V4CuTe8 (F-43m)

The starting structure is a calculated one from the Alexandria database (agm003671424).

Method
We optimised the atoms and lattice with plane-wave r2SCAN in our DFT code, keeping the symmetry. We then ran the hybrid HSE06 (our DFT code) on the result. For comparison we relaxed it with PBEsol (our DFT code).

Computing times, on virtual CPUs of a shared AMD EPYC server
Method | k-points | One run
r2SCAN (our DFT code) | 5×5×5 | 2.2 min on 1 CPU
r2SCAN (VASP) | 5×5×5 | not given
PBEsol (our DFT code) | 5×5×5 | 77 s on 1 CPU
r2SCAN (our DFT code, second run) | 5×5×5 | 65 s on 1 CPU
MS-PBEl (VASP) | 5×5×5 | not given
HSE06 (our DFT code) | 5×5×5 | 2 min on 16 CPUs
PBEsol+DMFT (w2dynamics) | 6×6×6 | not given
One run is the wall time to compute the 13-atom cell from scratch, at fixed geometry with those k-points, plus any analysis of its bands, orbitals and charges, which differs between methods. DMFT's k-points and times are for primitive cells, which can have fewer atoms, and one run covers its bands and all the iterations of its loop.

r2SCAN tends to overstate a metal's moments. HSE06 tends to make a metal's bands too wide and its moments too large, so a GGA is often nearer to measurement. The density of states is a broadened average over interpolated bands, and can be 20% or more from the value at the Fermi level itself. Bulk V4CuTe8 was computed with parallel spins. At its relaxed geometry under PBEsol, the lower of two antiparallel starts ends about 15 meV per magnetic atom higher, and no other order was tried. That test may not hold for r2SCAN, which finds much larger moments.

Structure
data_V4CuTe8
_symmetry_space_group_name_H-M 'F-43m'
_symmetry_Int_Tables_number 216
_cell_length_a 10.985
_cell_length_b 10.985
_cell_length_c 10.985
_cell_angle_alpha 90
_cell_angle_beta 90
_cell_angle_gamma 90
loop_
_atom_site_label
_atom_site_fract_x
_atom_site_fract_y
_atom_site_fract_z
V1 0.1093 0.1093 0.3907
Cu1 0 0 0
Te1 0.1345 0.1345 0.1345
Te2 0.1309 0.1309 0.6309

Properties
Property | r2SCAN | HSE06 | PBEsol
Formation energy (eV/atom) | −0.455 | n/a | −0.292
Spin moment per atom (μB) | 0.53 | 0.54 | 0.47
Volume per atom (Å³) | 25.49 | n/a | 23.78
Bulk modulus (GPa) | n/a | n/a | 59
Density of states within 0.4 eV of E_F (states/eV per atom) | 0.47 | 0.22 | 0.58
Shear modulus (GPa) | n/a | n/a | 24

It has no band gap in r2SCAN, and the states at the Fermi level are mainly Te p and V d. It has none in HSE06 either. Dynamical mean-field theory (PBEsol+DMFT in w2dynamics; U = 4.9 eV and J = 0.64 eV on V d; a static U of 2 eV on Te p) describes the paramagnet at 600 K. Such results depend on U and J, and some true Mott insulators stay metals. The paramagnet is a metal whose quasiparticles are damped, so its mass enhancement is rough. It has a mass enhancement of 3.0 and unscreened d moments of up to 1.6 μB.

Stability
At 0 K, PBEsol finds no imaginary vibration at the zone centre.